Relaxed structures: Li4AuCuSb2

Films of Li4AuCuSb2 with (11-20) faces were cut to different thicknesses. Each has the bulk's composition, and bare surfaces. Indices refer to the conventional cell of the ordered crystal (R3m). On the cubic axes of the simpler crystal in which Cu and Au aren't told apart, (11-20) is of the type {110}. The in-plane lattice was held at the bulk's, and all atoms relaxed.

The (11-20) surface of Li4AuCuSb2 (R3m), 4.5 Å film, relaxed in PBEsol:
16
Lattice="7.8088 0.0001 0 -2.6079 7.3682 0 0 0 15.2564" pbc="T T F"
Sb -1.088 3.588 6.162
Li 1.214 2.074 6.361
Li 4.231 2.574 6.407
Li 3.561 5.599 6.356
Li -1.238 6.369 6.568
Sb 1.345 7.258 6.663
Cu 1.07 4.714 6.921
Au 6.5 0.982 7.063
Au 5.196 4.666 8.194
Cu 2.374 1.03 8.336
Sb 2.649 3.574 8.593
Li 0.066 2.685 8.688
Li 2.927 6.258 8.849
Li 4.865 1.915 8.901
Li -0.09 5.758 8.896
Sb -2.392 7.272 9.094

The (11-20) surface of Li4AuCuSb2 (R3m), 6.8 Å film, relaxed in PBEsol:
24
Lattice="7.8088 0.0001 0 -2.6079 7.3682 0 0 0 17.5127" pbc="T T F"
Sb -1.119 3.661 6.238
Li -1.221 6.336 6.199
Li 4.216 2.601 6.284
Sb 1.272 7.29 6.431
Li 1.246 1.91 6.704
Li 3.791 5.576 6.734
Au 6.416 0.987 6.819
Cu 1.127 4.732 6.935
Cu 2.713 0.861 8.756
Li 4.981 1.885 8.756
Li -0.23 2.89 8.756
Sb 2.626 3.586 8.756
Au 5.338 4.473 8.756
Li -0.16 5.726 8.756
Li 2.461 6.561 8.756
Sb -2.398 7.302 8.756
Cu 1.127 4.732 10.578
Au 6.416 0.987 10.694
Li 1.246 1.91 10.809
Li 3.791 5.576 10.778
Sb 1.272 7.29 11.082
Li 4.216 2.601 11.228
Sb -1.119 3.661 11.274
Li -1.221 6.336 11.314

The (11-20) surface of Li4AuCuSb2 (R3m), 9.0 Å film, relaxed in PBEsol:
32
Lattice="7.8088 0.0001 0 -2.6079 7.3682 0 0 0 19.7691" pbc="T T F"
Sb -1.094 3.599 6.043
Li -1.222 6.212 6.482
Sb 1.22 7.321 6.517
Li 1.292 1.848 6.606
Li 4.232 2.64 6.564
Li 3.672 5.63 6.608
Au 6.357 1.028 6.889
Cu 1.042 4.751 6.906
Li -0.155 2.888 8.54
Au 5.333 4.485 8.476
Sb 2.585 3.644 8.663
Cu 2.714 0.93 8.794
Li 2.504 6.526 8.769
Sb -2.435 7.336 8.782
Li -0.063 5.669 8.996
Li 5.211 1.808 9.093
Li 3.907 5.492 10.676
Li 1.241 1.984 10.773
Li 3.808 2.842 11
Sb -1.131 3.652 10.987
Cu 1.41 4.614 10.975
Sb 1.281 7.328 11.106
Li -1.459 6.572 11.229
Au 6.637 0.801 11.293
Cu 2.345 1.067 12.863
Au 5.053 4.712 12.88
Li 4.976 1.946 13.161
Li -0.012 5.533 13.163
Li 2.928 6.324 13.205
Li 0.081 2.528 13.287
Sb 2.524 3.636 13.252
Sb -2.398 7.284 13.726

The (11-20) surface of Li4AuCuSb2 (R3m), 11.3 Å film, relaxed in PBEsol:
40
Lattice="7.8088 0.0001 0 -2.6079 7.3682 0 0 0 22.0254" pbc="T T F"
Sb -1.119 3.655 6.129
Li -1.203 6.279 6.344
Li 4.204 2.65 6.491
Sb 1.249 7.312 6.521
Li 1.266 1.891 6.604
Li 3.717 5.635 6.6
Au 6.368 1.039 6.8
Cu 1.086 4.739 6.907
Li -0.161 2.84 8.631
Au 5.285 4.519 8.576
Sb 2.574 3.629 8.723
Sb -2.426 7.347 8.683
Cu 2.666 0.927 8.791
Li 2.622 6.491 8.816
Li 5.118 1.828 8.932
Li -0.037 5.645 8.901
Au 6.547 0.792 11.013
Li 1.26 1.884 11.013
Li 3.87 2.765 11.013
Sb -1.198 3.674 11.013
Cu 1.34 4.61 11.013
Li 3.942 5.422 11.013
Li -1.416 6.459 11.013
Sb 1.21 7.333 11.013
Li 5.118 1.828 13.094
Li -0.037 5.645 13.124
Cu 2.666 0.927 13.235
Li 2.622 6.491 13.209
Sb 2.574 3.629 13.303
Sb -2.426 7.347 13.342
Li -0.161 2.84 13.394
Au 5.285 4.519 13.45
Cu 1.086 4.739 15.118
Au 6.368 1.039 15.225
Li 1.266 1.891 15.422
Li 3.717 5.635 15.425
Li 4.204 2.65 15.535
Sb 1.249 7.312 15.505
Li -1.203 6.279 15.682
Sb -1.119 3.655 15.896
